Relaxed structures: ScTiN2

The amount of S in ScTiN2 was varied, by putting it in place of one N atom (site 1 of 6) in cells of 36 and 12 atoms. In each cell the atoms and the lattice relaxed.

S substituting for N (site 1 of 6) in ScTiN2 (P3m1), 5.56% S, relaxed in PBEsol (VASP):
{"group": "P31m", "cell": {"a": 5.353, "c": 15.157}, "sites": [["N", "1a", 0, 0, 0.4152], ["N", "2b", "1/3", "2/3", 0.4152], ["N", "2b", "1/3", "2/3", 0.9068], ["N", "3c", 0, 0.3307, 0.0854], ["N", "3c", 0, 0.3366, 0.5882], ["N", "3c", 0, 0.6665, 0.2594], ["N", "3c", 0, 0.6726, 0.7439], ["S", "1a", 0, 0, 0.9044], ["Sc", "1a", 0, 0, 0.172], ["Sc", "2b", "1/3", "2/3", 0.1739], ["Sc", "3c", 0, 0.6473, 0.0034], ["Sc", "3c", 0, 0.6677, 0.5013], ["Ti", "1a", 0, 0, 0.671], ["Ti", "2b", "1/3", "2/3", 0.6649], ["Ti", "3c", 0, 0.3327, 0.3368], ["Ti", "3c", 0, 0.3706, 0.8202]]}

S substituting for N (site 1 of 6) in ScTiN2 (P3m1), 16.7% S, relaxed in PBEsol (VASP):
12
Lattice="3.1212 0 0 -1.5606 2.703 0 0 0 15.6939" pbc="T T T"
S 1.561 0.901 1.478
Ti 0 1.802 3.177
N 0 0 4.223
Ti 1.561 0.901 5.365
N 0 1.802 6.582
Sc 0 0 7.864
N 1.561 0.901 9.171
Ti 0 1.802 10.371
N 0 0 11.513
Sc 1.561 0.901 12.79
N 0 1.802 14.178
Sc 0 0 15.3
